Relaxed structures: GaAl4PAs4

Films of GaAl4PAs4 were cut with (010) or (100) faces. Each has the bulk's composition, and bare surfaces. Indices refer to the conventional cell of the ordered crystal (Imm2). The in-plane lattice was held at the bulk's, and all atoms relaxed.

The (010) surface of GaAl4PAs4 (Imm2), 10.0 Å film, relaxed in HSE06:
10
Lattice="3.9899 0 0 0 5.6357 0 0 0 20.9613" pbc="T T F"
As 0 1.34 6.305
Al 1.995 2.524 6.96
Al 0 0.166 8.478
As 1.995 4.364 8.52
P 0 1.49 10.481
Ga 1.995 2.856 10.481
As 1.995 4.364 12.441
Al 0 0.166 12.483
Al 1.995 2.524 14.001
As 0 1.34 14.656

The (010) surface of GaAl4PAs4 (Imm2), 10.0 Å film, relaxed in PBEsol:
10
Lattice="3.9828 0 0 0 5.6231 0 0 0 20.9613" pbc="T T F"
As 0 1.323 6.3
Al 1.991 2.503 6.991
Al 0 0.178 8.485
As 1.991 4.362 8.529
P 0 1.501 10.481
Ga 1.991 2.856 10.481
As 1.991 4.362 12.432
Al 0 0.178 12.477
Al 1.991 2.503 13.971
As 0 1.323 14.661

The (010) surface of GaAl4PAs4 (Imm2), 10.0 Å film, relaxed in r2SCAN:
10
Lattice="3.9862 0 0 0 5.6299 0 0 0 20.9613" pbc="T T F"
As 0 1.34 6.309
Al 1.993 2.524 6.954
Al 0 0.163 8.48
As 1.993 4.356 8.521
P 0 1.49 10.481
Ga 1.993 2.854 10.481
As 1.993 4.356 12.44
Al 0 0.163 12.482
Al 1.993 2.524 14.007
As 0 1.34 14.652
